Relaxed structures: Na2ZrSe3

In Na2ZrSe3, one Na atom in 12 (site 1 of 3) was replaced by Mg or Ca. All runs used one cell of 36 atoms, in which the atoms and the lattice relaxed.

Na2ZrSe3 (C2/m), relaxed in r2SCAN (VASP):
{"group": "C2/m", "cell": {"a": 6.948, "b": 12.047, "c": 7.235, "beta": 108.92}, "sites": [["Na", "2a", 0, 0, 0], ["Na", "2d", 0, 0.5, 0.5], ["Na", "4g", 0, 0.3422, 0], ["Se", "4i", 0.2165, 0, 0.7243], ["Se", "8j", 0.2441, 0.1797, 0.2744], ["Zr", "4h", 0, 0.1685, 0.5]]}

Mg substituting for Na (site 1 of 3) in Na2ZrSe3 (C2/m), 1 in 12, spin-polarized, relaxed in r2SCAN (VASP):
{"group": "C2/m", "cell": {"a": 13.702, "b": 11.942, "c": 11.466, "beta": 116.23}, "sites": [["Mg", "2a", 0, 0, 0], ["Na", "2c", 0, 0, 0.5], ["Na", "4g", 0, 0.3429, 0], ["Na", "4i", 0.1652, 0.5, 0.3306], ["Na", "4i", 0.1657, 0.5, 0.8312], ["Na", "8j", 0.1667, 0.1595, 0.3346], ["Se", "4i", 0.0179, 0, 0.7775], ["Se", "4i", 0.149, 0.5, 0.5689], ["Se", "4i", 0.1838, 0.5, 0.0937], ["Se", "8j", 0.0069, 0.3213, 0.7398], ["Se", "8j", 0.16, 0.1764, 0.5949], ["Se", "8j", 0.1676, 0.1736, 0.0711], ["Zr", "4h", 0, 0.3325, 0.5], ["Zr", "8j", 0.1701, 0.1705, 0.8346]]}

Mg substituting for Na (site 1 of 3) in Na2ZrSe3 (C2/m), 1 in 12, spin-polarized, relaxed in PBEsol (VASP):
{"group": "C2/m", "cell": {"a": 13.688, "b": 11.85, "c": 11.403, "beta": 116.47}, "sites": [["Mg", "2a", 0, 0, 0], ["Na", "2c", 0, 0, 0.5], ["Na", "4g", 0, 0.3433, 0], ["Na", "4i", 0.1647, 0.5, 0.3303], ["Na", "4i", 0.166, 0.5, 0.8311], ["Na", "8j", 0.167, 0.1577, 0.3357], ["Se", "4i", 0.0196, 0, 0.7774], ["Se", "4i", 0.148, 0.5, 0.5684], ["Se", "4i", 0.1845, 0.5, 0.0935], ["Se", "8j", 0.0068, 0.3205, 0.7395], ["Se", "8j", 0.1603, 0.1767, 0.5953], ["Se", "8j", 0.1674, 0.1736, 0.0705], ["Zr", "4h", 0, 0.332, 0.5], ["Zr", "8j", 0.1707, 0.171, 0.8347]]}

Ca substituting for Na (site 1 of 3) in Na2ZrSe3 (C2/m), 1 in 12, relaxed in r2SCAN (VASP):
{"group": "C2/m", "cell": {"a": 13.819, "b": 11.986, "c": 11.54, "beta": 116.79}, "sites": [["Ca", "2a", 0, 0, 0], ["Na", "2c", 0, 0, 0.5], ["Na", "4g", 0, 0.3434, 0], ["Na", "4i", 0.164, 0.5, 0.3291], ["Na", "4i", 0.1656, 0.5, 0.8301], ["Na", "8j", 0.1684, 0.1596, 0.3385], ["Se", "4i", 0.0169, 0, 0.7605], ["Se", "4i", 0.1481, 0.5, 0.5682], ["Se", "4i", 0.1847, 0.5, 0.0927], ["Se", "8j", 0.0067, 0.3208, 0.739], ["Se", "8j", 0.1605, 0.1775, 0.5955], ["Se", "8j", 0.1702, 0.1761, 0.0719], ["Zr", "4h", 0, 0.3321, 0.5], ["Zr", "8j", 0.1681, 0.1691, 0.8322]]}

Ca substituting for Na (site 1 of 3) in Na2ZrSe3 (C2/m), 1 in 12, relaxed in PBEsol (VASP):
{"group": "C2/m", "cell": {"a": 13.786, "b": 11.884, "c": 11.466, "beta": 117.0}, "sites": [["Ca", "2a", 0, 0, 0], ["Na", "2c", 0, 0, 0.5], ["Na", "4g", 0, 0.3439, 0], ["Na", "4i", 0.165, 0.5, 0.8299], ["Na", "4i", 0.1653, 0.5, 0.3299], ["Na", "8j", 0.1685, 0.1585, 0.3384], ["Se", "4i", 0.0177, 0, 0.7613], ["Se", "4i", 0.1472, 0.5, 0.5679], ["Se", "4i", 0.1855, 0.5, 0.0924], ["Se", "8j", 0.0064, 0.3204, 0.7387], ["Se", "8j", 0.1606, 0.1776, 0.596], ["Se", "8j", 0.1702, 0.1759, 0.0719], ["Zr", "4h", 0, 0.3316, 0.5], ["Zr", "8j", 0.1681, 0.1695, 0.8328]]}
